Relaxed structures: MnHfO3

In MnHfO3, one Mn atom in 8 was replaced by In or Au. All runs used one cell of 40 atoms, in which the atoms and the lattice relaxed.

In substituting for Mn in MnHfO3 (R3c), 1 in 8, spin-polarized, relaxed in LDA:
{"group": "R3", "cell": {"a": 10.615, "c": 14.189}, "sites": [["Hf", "3a", 0, 0, 0.4996], ["Hf", "3a", 0, 0, 0.9927], ["Hf", "9b", 0.0061, 0.5014, 0.9949], ["Hf", "9b", 0.1693, 0.3404, 0.8286], ["In", "3a", 0, 0, 0.7678], ["Mn", "3a", 0, 0, 0.2865], ["Mn", "9b", 0.0005, 0.5024, 0.7813], ["Mn", "9b", 0.1649, 0.8294, 0.6136], ["O", "9b", 0.0064, 0.8534, 0.3989], ["O", "9b", 0.0081, 0.3499, 0.3988], ["O", "9b", 0.0105, 0.6543, 0.8951], ["O", "9b", 0.0121, 0.1606, 0.8962], ["O", "9b", 0.0129, 0.182, 0.2303], ["O", "9b", 0.0155, 0.8085, 0.7263], ["O", "9b", 0.1728, 0.1554, 0.0635], ["O", "9b", 0.1743, 0.4896, 0.2341]]}

Au substituting for Mn in MnHfO3 (R3c), 1 in 8, spin-polarized, relaxed in LDA:
{"group": "R3", "cell": {"a": 10.539, "c": 14.251}, "sites": [["Au", "3a", 0, 0, 0.7344], ["Hf", "3a", 0, 0, 0.4999], ["Hf", "3a", 0, 0, 0.9893], ["Hf", "9b", 0.0013, 0.4965, 0.4967], ["Hf", "9b", 0.0047, 0.4979, 0.9948], ["Mn", "3a", 0, 0, 0.2872], ["Mn", "9b", 0.0028, 0.5073, 0.7823], ["Mn", "9b", 0.1635, 0.8262, 0.6204], ["O", "9b", 0.0041, 0.1645, 0.9035], ["O", "9b", 0.0052, 0.3473, 0.3997], ["O", "9b", 0.0075, 0.8541, 0.3986], ["O", "9b", 0.0101, 0.6554, 0.8949], ["O", "9b", 0.0114, 0.1812, 0.2305], ["O", "9b", 0.0188, 0.8056, 0.7236], ["O", "9b", 0.168, 0.4877, 0.2318], ["O", "9b", 0.175, 0.1542, 0.0633]]}
